Crystal record: Ag3C3N3Te2S (Cm)

This crystal was modelled from CuCNS (R3m) by replacing Cu by Ag, then replacing 66.7% of the S by Te in an ordered pattern.

How was it computed?
Structure relaxed by HSE06 in our DFT code. Relaxed separately: r2SCAN (our DFT code) and the machine-learned potential PET-MAD-S 1.6.

Computing times, on virtual CPUs of a shared AMD EPYC server
Method | k-points | One run
HSE06 (our DFT code) | 3×3×3 | 91 s on 2 CPUs
r2SCAN (our DFT code) | 5×5×5 | 2.9 min on 1 CPU
MVS (VASP) | 5×5×5 | not given
DD-r2SCANH (VASP) | 3×3×3 | not given
PET-MAD-S 1.6 | n/a | under 1 s on 1 CPU
One run is the wall time to compute the 12-atom cell from scratch, at fixed geometry with those k-points, plus any analysis of its bands, orbitals and charges, which differs between methods. One run of DD-r2SCANH (VASP) leaves out the run for its permittivity. Semilocal runs correct the energies, forces and stresses of HSE06 (our DFT code) for a coarse k-mesh, and a single run's time leaves them out.

Spin-orbit coupling is left out of the properties listed below, though the crystal holds Te. The formation energy's elemental references include diamond-cubic C and the S8 molecule. The HSE06 k-mesh is coarse, which can put its gap about 0.05 eV off.

Where are the atoms?
The crystal is monoclinic (Cm). Its primitive cell in POSCAR format:
Ag3C3N3Te2S
1.0
1.3368 5.9735 2.3155
4.0376 -0.0005 -6.9624
-8.0485 -0.0005 0.0155
C N Te S Ag
3 3 2 1 3
Direct
0.546 0.5201 0.8347
0.546 0.8347 0.5201
0.5761 0.2012 0.2012
0.3536 0.4543 0.7582
0.3536 0.7582 0.4543
0.3826 0.1462 0.1462
0.886 0.6318 0.9639
0.886 0.9639 0.6318
0.8542 0.2845 0.2845
0.0019 0.0167 0.0167
0.9724 0.3257 0.6396
0.9724 0.6396 0.3257

What is known of its stability?
At 0 K, HSE06 finds no imaginary vibration at the zone centre. In HSE06 it is unstable against its elements.

What does the calculation predict?
Property | HSE06 | r2SCAN | PET-MAD-S 1.6
Band gap (eV) | 2.96 | 2.27 | n/a
Formation energy (eV/atom) | 0.295 | 0.314 | 0.296
Volume per atom (Å³) | 27.86 | 27.02 | 27.14
Bulk modulus (GPa) | n/a | n/a | 24

In HSE06 the gap is direct in this ordered cell. The hybrid DD-r2SCANH in the program VASP disagrees on the band gap, giving 3.98 eV. Local-orbital LDA in the program CP2K disagrees on the volume per atom, giving 24.95 Å³.